Tetragonal Mg6SnAl from first principles

Mg6SnAl was modelled from Mg6GaAl (P4/mmm) by replacing Ga by Sn.

Structure relaxed by r2SCAN in the program VASP. Relaxed separately: PBEsol (VASP) and the machine-learned potential SevenNet-l3i5.

Computing times, on virtual CPUs of a shared Intel Xeon server
Method | k-points | One run
r2SCAN (VASP) | 9×9×5 | 2.7 min on 1 CPU
PBEsol (VASP) | 9×9×5 | 57 s on 1 CPU
OFR2 (VASP) | 9×9×5 | 2.7 min on 1 CPU
LAK (VASP) | 9×9×5 | 3.8 min on 1 CPU
HSEsol (VASP) | 8×8×4 | 3.8 min on 16 CPUs
HSE06 (VASP) | 8×8×4 | 4.1 min on 16 CPUs
SevenNet-l3i5 | n/a | under 1 s on 1 CPU
One run is the wall time to compute the 8-atom cell from scratch, at fixed geometry with those k-points, plus any analysis of its bands, orbitals and charges, which differs between methods. HSEsol (VASP) takes its exact exchange from every second k-point along each axis. HSE06 (VASP) takes its exact exchange from every second k-point along each axis.

The density of states is a broadened average over interpolated bands, and can be 20% or more from the value at the Fermi level itself.

The crystal is tetragonal (P4/mmm). Its primitive cell in JSON:
{"lattice_angstrom": [[4.4063, 0.0, 0.0], [0.0, 4.4063, 0.0], [0.0, 0.0, 8.7754]], "species": ["Mg", "Mg", "Mg", "Mg", "Mg", "Mg", "Al", "Sn"], "fractional": [[0.0, 0.0, 0.0], [0.0, 0.0, 0.5], [0.0, 0.5, 0.258], [0.0, 0.5, 0.742], [0.5, 0.0, 0.258], [0.5, 0.0, 0.742], [0.5, 0.5, 0.5], [0.5, 0.5, 0.0]]}

Formation energy (eV/atom): r2SCAN gives −0.059, PBEsol gives −0.076, SevenNet-l3i5 gives −0.052
Volume per atom (Å³): r2SCAN gives 21.30, PBEsol gives 21.32, SevenNet-l3i5 gives 21.90
Bulk modulus (GPa): r2SCAN gives 49, PBEsol gives 46, SevenNet-l3i5 gives 42
Density of states at E_F (states/eV per atom): r2SCAN gives 0.39, PBEsol gives 0.42
Shear modulus (GPa): r2SCAN gives 26, PBEsol gives 23, SevenNet-l3i5 gives 8
Debye temperature from elasticity (K): r2SCAN gives 364, PBEsol gives 341, SevenNet-l3i5 gives 203

It has no band gap in r2SCAN, and the states at the Fermi level are mainly Sn p, Mg p and Mg s. It has none in HSEsol or HSE06 either.

At 0 K, PBEsol finds no imaginary vibration at the zone centre.